Computed properties of Ta2W3Mo2 (Cm)

Ta2W3Mo2 was modelled from Ti2W3Mo2 (Cm; itself made from W by substitution) by replacing Ti by Ta.

Method
VASP relaxed the cell in r2SCAN, with PBE PAW potentials (Mo_sv, Ta_pv, W_sv), a 450 eV cutoff, Gaussian smearing of 0.1 eV. A copy was also relaxed with PBEsol (Quantum ESPRESSO) and the machine-learned potential PET-OMAD-S.

Computing times, on virtual CPUs of a shared server
Method | k-points | One run
r2SCAN (VASP) | 9×9×7 | not given
r2SCAN (GPAW) | 9×9×7 | 7.8 min on 8 CPUs
PBEsol (Quantum ESPRESSO) | 9×9×7 | not given
r2SCAN+rVV10 (VASP) | 9×9×7 | not given
PET-OMAD-S | n/a | under 1 s on 1 CPU
One run is the wall time to compute the 7-atom cell from scratch, at fixed geometry with those k-points, plus any analysis of its bands, orbitals and charges, which differs between methods.

The density of states is a broadened average over interpolated bands, and can be 20% or more from the value at the Fermi level itself.

Structure
Monoclinic, Cm (No. 8), with a = 9.574 Å, b = 4.534 Å, c = 5.305 Å, β = 95.5°
Ta 2a (0.856, 0, 0.426), 2a (0.430, 0, 0.719)
Mo 2a (0.285, 0, 0.144), 2a (0.716, 0, 0.860)
W 2a (0.001, 0, 0.999), 2a (0.569, 0, 0.282), 2a (0.143, 0, 0.570)

Properties
Property | r2SCAN | PBEsol | PET-OMAD-S
Formation energy (eV/atom) | −0.097 | −0.098 | −0.076
Volume per atom (Å³) | 16.37 | 16.01 | 16.06
Bulk modulus (GPa) | n/a | n/a | 253
Density of states at E_F (states/eV per atom) | 0.42 | 0.43 | n/a

It has no band gap in r2SCAN, and the states at the Fermi level are mainly W d, Ta d and Mo d.

Stability
At 0 K, PET-OMAD-S finds no imaginary vibration in a supercell of 56 atoms.